Relaxed structures: NaBiSSe

In NaBiSSe, one Na atom in 7 was replaced by Zn or Sr. All runs used one cell of 28 atoms, in which the atoms and the lattice relaxed.

Zn substituting for Na in NaBiSSe (R3m), 1 in 7, spin-polarized, relaxed in PBEsol (VASP):
{"group": "R3", "cell": {"a": 10.848, "c": 20.289}, "sites": [["Bi", "3a", 0, 0, 0.5668], ["Bi", "9b", 0.0434, 0.2395, 0.236], ["Bi", "9b", 0.1429, 0.7139, 0.5669], ["Na", "9b", 0.0487, 0.2391, 0.7421], ["Na", "9b", 0.1435, 0.716, 0.0758], ["S", "3a", 0, 0, 0.8234], ["S", "9b", 0.0488, 0.2391, 0.4906], ["S", "9b", 0.1553, 0.7102, 0.8173], ["Se", "3a", 0, 0, 0.3179], ["Se", "9b", 0.0436, 0.2289, 0.9848], ["Se", "9b", 0.1422, 0.7153, 0.3169], ["Zn", "3a", 0, 0, 0.1007]]}

Sr substituting for Na in NaBiSSe (R3m), 1 in 7, relaxed in PBEsol (VASP):
{"group": "R3", "cell": {"a": 11.01, "c": 20.388}, "sites": [["Bi", "3a", 0, 0, 0.2824], ["Bi", "9b", 0.0533, 0.2403, 0.9496], ["Bi", "9b", 0.1462, 0.719, 0.2813], ["Na", "9b", 0.0439, 0.2339, 0.4574], ["Na", "9b", 0.1443, 0.7108, 0.7907], ["S", "3a", 0, 0, 0.5398], ["S", "9b", 0.0476, 0.2386, 0.2067], ["S", "9b", 0.1421, 0.7128, 0.539], ["Se", "3a", 0, 0, 0.0307], ["Se", "9b", 0.0472, 0.2396, 0.6972], ["Se", "9b", 0.1416, 0.7131, 0.0308], ["Sr", "3a", 0, 0, 0.7892]]}
